Relaxed structures: Mg3CdZn4O8

One point defect at a time was put into Mg3CdZn4O8: O vacancy (site 4 of 6); Mg vacancy (site 2 of 3); Mg vacancy (site 3 of 3). The perfect cell has 32 atoms. Its lattice was held, and the atoms relaxed.

Mg3CdZn4O8 (Pm), relaxed in PBE (VASP):
{"group": "Pm", "cell": {"a": 5.317, "b": 6.697, "c": 5.757, "beta": 90.04}, "sites": [["Cd", "1b", 0.9959, 0.5, 0.1688], ["Mg", "1a", 0.0009, 0, 0.1687], ["Mg", "1a", 0.4991, 0, 0.8317], ["Mg", "1b", 0.499, 0.5, 0.8206], ["O", "1a", 0.3757, 0, 0.1613], ["O", "1a", 0.8764, 0, 0.8437], ["O", "1b", 0.4201, 0.5, 0.1622], ["O", "1b", 0.8731, 0.5, 0.8006], ["O", "2c", 0.3802, 0.2476, 0.6703], ["O", "2c", 0.8734, 0.2278, 0.3452], ["Zn", "2c", 0.0004, 0.2423, 0.6688], ["Zn", "2c", 0.4971, 0.2439, 0.3369]]}

A neutral O vacancy (site 4 of 6) in Mg3CdZn4O8 (Pm), 32-atom cell, relaxed in PBE (VASP):
31
Lattice="-5.3151 0 5.7555 5.3192 0 5.7593 -5.3172 6.6966 -0.0019" pbc="T T T"
O -2.168 3.357 0.945
Mg -5.355 6.663 0.927
Zn -2.639 1.657 1.933
Zn -2.606 5.054 1.932
O -4.63 5.218 2.008
Zn 0.038 1.681 3.713
O -7.342 5.06 3.849
O -2 1.684 3.852
O -2.028 5.046 3.869
Zn -5.318 5.057 3.888
O 0.706 3.359 4.605
O -4.676 3.344 4.713
Mg -2.671 3.36 4.742
Mg -2.648 0.026 4.777
Mg 2.64 0.016 4.77
O 0.627 0.067 4.804
O 3.304 0.003 6.675
O -2.042 0.051 6.7
O -2.198 3.36 6.701
Cd 0.055 3.36 6.729
Mg -5.341 6.687 6.704
Cd -5.157 2.995 6.959
O 0.676 1.514 7.745
Zn -2.724 1.676 7.696
O -4.692 5.1 7.673
Zn -2.686 5.068 7.697
O -2.041 1.671 9.587
Zn -0.006 1.653 9.609
Zn -5.315 5.069 9.562
Mg -2.605 3.368 10.504
O 0.656 0.004 10.598

A neutral Mg vacancy (site 2 of 3) in Mg3CdZn4O8 (Pm), 32-atom cell, spin-polarized, relaxed in PBE (VASP):
31
Lattice="-5.3151 0 5.7555 5.3192 0 5.7593 -5.3172 6.6966 -0.0019" pbc="T T T"
Mg -5.337 6.695 0.971
O -2.193 3.348 1.237
Zn -2.64 1.587 1.977
Zn -2.64 5.11 1.977
O -4.631 5.188 1.994
O -7.23 5.213 3.731
Zn -0.012 1.573 3.808
O -2.04 1.586 3.867
Zn -5.305 5.028 3.859
O -2.04 5.11 3.867
O -4.524 3.348 4.591
O 0.163 3.348 4.582
Mg -2.474 3.348 4.72
Mg 2.638 0.037 4.82
Mg -7.996 6.659 4.816
O 0.644 0.002 4.857
Cd -5.345 3.348 6.647
O -2.008 0.003 6.692
Mg -0.018 0.002 6.73
O -2.191 3.348 6.706
Cd 0.139 3.348 6.73
O -2.008 6.693 6.692
O -4.639 1.541 7.712
Zn -2.638 1.678 7.696
Zn -2.638 5.018 7.696
O -4.639 5.155 7.712
O 0.688 1.509 7.753
O -1.911 1.484 9.49
Zn 0.015 1.668 9.619
Zn -5.327 5.124 9.564
O -4.671 6.695 10.613

A neutral Mg vacancy (site 3 of 3) in Mg3CdZn4O8 (Pm), 32-atom cell, spin-polarized, relaxed in PBE (VASP):
31
Lattice="-5.3151 0 5.7555 5.3192 0 5.7593 -5.3172 6.6966 -0.0019" pbc="T T T"
O -2.236 3.342 0.936
Mg 0.101 0 0.98
Zn -2.596 1.592 1.921
Zn -2.667 5.041 1.96
O -4.687 5.077 1.972
Zn 0.002 1.626 3.855
O -2.006 1.658 3.861
O -7.323 5.038 3.859
O -2.019 5.02 3.868
Zn -5.315 5.071 3.853
O 0.725 0 4.626
O -4.656 3.337 4.611
O 0.661 3.36 4.612
Mg -2.658 3.334 4.724
Mg -2.645 0 4.777
Mg 2.692 0 4.811
O -2.361 0 6.728
O 3.413 0 6.687
Cd 0.007 3.217 6.722
O -2.234 3.355 6.693
Cd -5.31 3.479 6.72
O -4.685 1.619 7.73
Zn -2.665 1.655 7.717
Zn -2.594 5.105 7.678
O 0.773 1.548 7.835
O -4.544 5.148 7.833
Zn -0.013 1.601 9.608
O -2.017 1.676 9.625
Zn -5.33 5.095 9.606
Mg -2.656 3.363 10.482
O 0.65 0 10.597
